Relaxed structures: SnGe5Pb2

A uniaxial stress strained SnGe5Pb2 along [001]. Positive strain is tensile. Indices refer to the conventional cell of the ordered crystal (Pmm2). The atoms and the rest of the lattice relaxed, so that the only stress is the imposed one.

SnGe5Pb2 (Pmm2), relaxed in rSCAN (VASP):
{"group": "Pmm2", "cell": {"a": 4.271, "b": 8.7, "c": 6.22}, "sites": [["Ge", "1c", 0.5, 0, 0.2818], ["Ge", "2g", 0, 0.2435, 0.7307], ["Ge", "2h", 0.5, 0.234, 0.5105], ["Pb", "1a", 0, 0, 0.012], ["Pb", "1d", 0.5, 0.5, 0.2659], ["Sn", "1b", 0, 0.5, 0.9579]]}

SnGe5Pb2 (Pmm2), -0.75% uniaxial strain along [001], relaxed in r2SCAN (VASP):
{"group": "Pmm2", "cell": {"a": 4.273, "b": 8.694, "c": 6.152}, "sites": [["Ge", "1c", 0.5, 0, 0.2809], ["Ge", "2g", 0, 0.2433, 0.7307], ["Ge", "2h", 0.5, 0.2341, 0.5103], ["Pb", "1a", 0, 0, 0.0117], ["Pb", "1d", 0.5, 0.5, 0.2669], ["Sn", "1b", 0, 0.5, 0.9584]]}

SnGe5Pb2 (Pmm2), -0.75% uniaxial strain along [001], relaxed in PBEsol (VASP):
{"group": "Pmm2", "cell": {"a": 4.246, "b": 8.683, "c": 6.156}, "sites": [["Ge", "1c", 0.5, 0, 0.2809], ["Ge", "2g", 0, 0.2429, 0.7307], ["Ge", "2h", 0.5, 0.2337, 0.5103], ["Pb", "1a", 0, 0, 0.0113], ["Pb", "1d", 0.5, 0.5, 0.2689], ["Sn", "1b", 0, 0.5, 0.9569]]}

SnGe5Pb2 (Pmm2), -1.5% uniaxial strain along [001], relaxed in r2SCAN (VASP):
{"group": "Pmm2", "cell": {"a": 4.285, "b": 8.713, "c": 6.106}, "sites": [["Ge", "1c", 0.5, 0, 0.2809], ["Ge", "2g", 0, 0.2435, 0.7307], ["Ge", "2h", 0.5, 0.2341, 0.5102], ["Pb", "1a", 0, 0, 0.0117], ["Pb", "1d", 0.5, 0.5, 0.2669], ["Sn", "1b", 0, 0.5, 0.9586]]}

SnGe5Pb2 (Pmm2), -1.5% uniaxial strain along [001], relaxed in PBEsol (VASP):
{"group": "Pmm2", "cell": {"a": 4.261, "b": 8.7, "c": 6.109}, "sites": [["Ge", "1c", 0.5, 0, 0.2808], ["Ge", "2g", 0, 0.2432, 0.7306], ["Ge", "2h", 0.5, 0.2339, 0.5103], ["Pb", "1a", 0, 0, 0.0112], ["Pb", "1d", 0.5, 0.5, 0.2688], ["Sn", "1b", 0, 0.5, 0.9574]]}

SnGe5Pb2 (Pmm2), -2.25% uniaxial strain along [001], relaxed in r2SCAN (VASP):
{"group": "Pmm2", "cell": {"a": 4.297, "b": 8.733, "c": 6.059}, "sites": [["Ge", "1c", 0.5, 0, 0.2808], ["Ge", "2g", 0, 0.2436, 0.7307], ["Ge", "2h", 0.5, 0.2342, 0.5102], ["Pb", "1a", 0, 0, 0.0117], ["Pb", "1d", 0.5, 0.5, 0.267], ["Sn", "1b", 0, 0.5, 0.9586]]}

SnGe5Pb2 (Pmm2), -2.25% uniaxial strain along [001], relaxed in PBEsol (VASP):
{"group": "Pmm2", "cell": {"a": 4.275, "b": 8.718, "c": 6.063}, "sites": [["Ge", "1c", 0.5, 0, 0.2807], ["Ge", "2g", 0, 0.2435, 0.7306], ["Ge", "2h", 0.5, 0.234, 0.5103], ["Pb", "1a", 0, 0, 0.0112], ["Pb", "1d", 0.5, 0.5, 0.2686], ["Sn", "1b", 0, 0.5, 0.9578]]}

SnGe5Pb2 (Pmm2), -2.25% uniaxial strain along [001], relaxed in rSCAN (VASP):
{"group": "Pmm2", "cell": {"a": 4.307, "b": 8.756, "c": 6.08}, "sites": [["Ge", "1c", 0.5, 0, 0.2816], ["Ge", "2g", 0, 0.2441, 0.7307], ["Ge", "2h", 0.5, 0.2342, 0.5104], ["Pb", "1a", 0, 0, 0.0117], ["Pb", "1d", 0.5, 0.5, 0.2659], ["Sn", "1b", 0, 0.5, 0.9586]]}

SnGe5Pb2 (Pmm2), -2.25% uniaxial strain along [001], other dimensions held, relaxed in r2SCAN (VASP):
{"group": "Pmm2", "cell": {"a": 4.261, "b": 8.675, "c": 6.059}, "sites": [["Ge", "1c", 0.5, 0, 0.2807], ["Ge", "2g", 0, 0.2435, 0.7307], ["Ge", "2h", 0.5, 0.2341, 0.5102], ["Pb", "1a", 0, 0, 0.0114], ["Pb", "1d", 0.5, 0.5, 0.2676], ["Sn", "1b", 0, 0.5, 0.9585]]}

SnGe5Pb2 (Pmm2), -2.25% uniaxial strain along [001], other dimensions held, relaxed in PBEsol (VASP):
{"group": "Pmm2", "cell": {"a": 4.233, "b": 8.665, "c": 6.063}, "sites": [["Ge", "1c", 0.5, 0, 0.2808], ["Ge", "2g", 0, 0.2432, 0.7307], ["Ge", "2h", 0.5, 0.2339, 0.5101], ["Pb", "1a", 0, 0, 0.0109], ["Pb", "1d", 0.5, 0.5, 0.2695], ["Sn", "1b", 0, 0.5, 0.9572]]}
